Relaxed structures: Zr8NiPtGa2

Superlattices of Zr8NiPtGa2 and Zr8NiPtAl2 were built with (001) interfaces. Each has n planes of Ga and then n of Al, and n was varied. Each stands free: its atoms and lattice relaxed, so the two kinds of layer share one in-plane lattice. The two pure crystals are given unstrained, in the same structure.

Zr8NiPtAlGa (P422), 1 + 1 superlattice, relaxed in PBEsol (doubtful: the result may have an error that comes from the set-up or the analysis):
{"group": "P422", "cell": {"a": 6.653, "c": 5.262}, "sites": [["Al", "1c", 0.5, 0.5, 0], ["Ga", "1d", 0.5, 0.5, 0.5], ["Ni", "1b", 0, 0, 0.5], ["Pt", "1a", 0, 0, 0], ["Zr", "8p", 0.1516, 0.3369, 0.7425]]}

Zr8NiPtAlGa (P422), 1 + 1 superlattice, relaxed in HSE06 (doubtful: the result may have an error that comes from the set-up or the analysis):
{"group": "P422", "cell": {"a": 6.687, "c": 5.358}, "sites": [["Al", "1c", 0.5, 0.5, 0], ["Ga", "1d", 0.5, 0.5, 0.5], ["Ni", "1b", 0, 0, 0.5], ["Pt", "1a", 0, 0, 0], ["Zr", "8p", 0.1531, 0.3366, 0.7437]]}

Zr8NiPtAlGa (P4), 2 + 2 superlattice, relaxed in PBEsol:
{"group": "P4", "cell": {"a": 6.654, "c": 10.53}, "sites": [["Al", "1b", 0.5, 0.5, 0.1248], ["Al", "1b", 0.5, 0.5, 0.3753], ["Ga", "1b", 0.5, 0.5, 0.6241], ["Ga", "1b", 0.5, 0.5, 0.8758], ["Ni", "1a", 0, 0, 0.3753], ["Ni", "1a", 0, 0, 0.8747], ["Pt", "1a", 0, 0, 0.1245], ["Pt", "1a", 0, 0, 0.6259], ["Zr", "4d", 0.15, 0.665, 0.254], ["Zr", "4d", 0.1512, 0.3362, 0.9946], ["Zr", "4d", 0.1515, 0.3368, 0.4983], ["Zr", "4d", 0.1538, 0.661, 0.7529]]}

Zr8NiPtAlGa (P4), 2 + 2 superlattice, relaxed in HSE06:
{"group": "P4", "cell": {"a": 6.688, "c": 10.722}, "sites": [["Al", "1b", 0.5, 0.5, 0.1252], ["Al", "1b", 0.5, 0.5, 0.3751], ["Ga", "1b", 0.5, 0.5, 0.6238], ["Ga", "1b", 0.5, 0.5, 0.8759], ["Ni", "1a", 0, 0, 0.3748], ["Ni", "1a", 0, 0, 0.8753], ["Pt", "1a", 0, 0, 0.1247], ["Pt", "1a", 0, 0, 0.6257], ["Zr", "4d", 0.1517, 0.6658, 0.2541], ["Zr", "4d", 0.1526, 0.3353, 0.9948], ["Zr", "4d", 0.1528, 0.337, 0.4987], ["Zr", "4d", 0.1544, 0.6608, 0.7522]]}

Zr8NiPtAl2 (P422), relaxed in PBEsol:
{"group": "P422", "cell": {"a": 6.682, "c": 5.265}, "sites": [["Al", "1c", 0.5, 0.5, 0], ["Al", "1d", 0.5, 0.5, 0.5], ["Ni", "1b", 0, 0, 0.5], ["Pt", "1a", 0, 0, 0], ["Zr", "8p", 0.1499, 0.3359, 0.7429]]}

Zr8NiPtAl2 (P422), relaxed in HSE06:
{"group": "P422", "cell": {"a": 6.714, "c": 5.354}, "sites": [["Al", "1c", 0.5, 0.5, 0], ["Al", "1d", 0.5, 0.5, 0.5], ["Ni", "1b", 0, 0, 0.5], ["Pt", "1a", 0, 0, 0], ["Zr", "8p", 0.1516, 0.3357, 0.744]]}
